Relaxed structures: LaYRu6Sn4

In LaYRu6Sn4, every Ru atom was replaced by Co or Rh. Each began in the structure of LaYRu6Sn4, and the atoms and the lattice relaxed within its symmetry.

LaYRu6Sn4 (P6/mmm), spin-polarized, unstable to distortion according to a learned potential, relaxed in PBE (GPAW):
{"group": "P6/mmm", "cell": {"a": 5.775, "c": 8.335}, "sites": [["La", "1b", 0, 0, 0.5], ["Ru", "6i", 0, 0.5, 0.2492], ["Sn", "2c", "1/3", "2/3", 0], ["Sn", "2d", "1/3", "2/3", 0.5], ["Y", "1a", 0, 0, 0]]}
